Relaxed structures: TiNiGe

Films of TiNiGe with (100) faces were cut to different thicknesses. Each has the bulk's composition, and bare surfaces. Indices refer to the conventional cell of the ordered crystal (Pnma). The in-plane lattice was held at the bulk's, and all atoms relaxed.

TiNiGe (Pnma), relaxed in PBEsol (GPAW):
{"group": "Pnma", "cell": {"a": 6.179, "b": 3.711, "c": 7.075}, "sites": [["Ge", "4c", 0.2429, 0.75, 0.6212], ["Ni", "4c", 0.1388, 0.25, 0.4407], ["Ti", "4c", 0.0254, 0.25, 0.813]]}

TiNiGe (Pnma), relaxed in MS2 (GPAW):
{"group": "Pnma", "cell": {"a": 6.194, "b": 3.706, "c": 7.079}, "sites": [["Ge", "4c", 0.2415, 0.75, 0.6215], ["Ni", "4c", 0.1381, 0.25, 0.4403], ["Ti", "4c", 0.025, 0.25, 0.8141]]}

The (100) surface of TiNiGe (Pnma), 6.2 Å film, relaxed in PBEsol (GPAW):
12
Lattice="3.7114 0 0 0 7.0748 0 0 0 18.8612" pbc="T T F"
Ti 0.928 5.66 6.766
Ge 2.784 4.309 7.58
Ge 0.928 0.801 7.798
Ni 0.928 3.073 7.938
Ni 2.784 6.635 8.589
Ti 2.784 2.09 9.29
Ti 0.928 4.985 9.572
Ni 0.928 0.44 10.272
Ni 2.784 4.002 10.923
Ge 2.784 6.274 11.064
Ge 0.928 2.766 11.281
Ti 2.784 1.414 12.095

The (100) surface of TiNiGe (Pnma), 9.3 Å film, relaxed in PBEsol (GPAW):
18
Lattice="3.7114 0 0 0 7.0748 0 0 0 21.9497" pbc="T T F"
Ti 0.928 5.685 6.792
Ge 2.784 4.343 7.623
Ge 0.928 0.841 7.79
Ni 0.928 3.112 8
Ni 2.784 6.646 8.596
Ti 2.784 2.105 9.259
Ti 0.928 5.013 9.569
Ni 0.928 0.446 10.294
Ge 0.928 2.759 10.964
Ge 2.784 6.296 10.985
Ni 2.784 3.983 11.655
Ti 2.784 1.476 12.381
Ti 0.928 5.643 12.691
Ni 0.928 3.109 13.354
Ni 2.784 6.649 13.95
Ge 2.784 4.378 14.16
Ge 0.928 0.806 14.326
Ti 2.784 2.148 15.157

The (100) surface of TiNiGe (Pnma), 12.4 Å film, relaxed in PBEsol (GPAW):
24
Lattice="3.7114 0 0 0 7.0748 0 0 0 25.0381" pbc="T T F"
Ti 0.928 5.682 6.783
Ge 2.784 4.334 7.605
Ge 0.928 0.827 7.804
Ni 0.928 3.098 7.936
Ni 2.784 6.624 8.583
Ti 2.784 2.106 9.262
Ti 0.928 4.944 9.559
Ni 0.928 0.411 10.275
Ge 0.928 2.711 11.007
Ge 2.784 6.226 10.958
Ni 2.784 3.963 11.645
Ti 2.784 1.34 12.346
Ti 0.928 5.735 12.692
Ni 0.928 3.112 13.393
Ge 2.784 4.364 14.031
Ge 0.928 0.848 14.08
Ni 2.784 6.664 14.763
Ti 2.784 2.131 15.479
Ti 0.928 4.969 15.776
Ni 0.928 0.451 16.455
Ni 2.784 3.977 17.102
Ge 2.784 6.248 17.234
Ge 0.928 2.741 17.433
Ti 2.784 1.393 18.255

The (100) surface of TiNiGe (Pnma), 12.4 Å film, relaxed in MS2 (GPAW):
24
Lattice="3.7053 0 0 0 7.0796 0 0 0 25.0381" pbc="T T F"
Ti 0.926 5.679 6.763
Ge 2.779 4.303 7.572
Ge 0.926 0.822 7.778
Ni 0.926 3.092 7.97
Ni 2.779 6.619 8.592
Ti 2.779 2.084 9.258
Ti 0.926 4.961 9.542
Ni 0.926 0.409 10.263
Ge 0.926 2.716 11.003
Ge 2.779 6.226 10.957
Ni 2.779 3.963 11.65
Ti 2.779 1.333 12.343
Ti 0.926 5.747 12.695
Ni 0.926 3.116 13.389
Ge 2.779 4.363 14.035
Ge 0.926 0.854 14.081
Ni 2.779 6.671 14.775
Ti 2.779 2.119 15.496
Ti 0.926 4.995 15.78
Ni 0.926 0.461 16.446
Ni 2.779 3.988 17.068
Ge 2.779 6.257 17.26
Ge 0.926 2.777 17.466
Ti 2.779 1.401 18.276
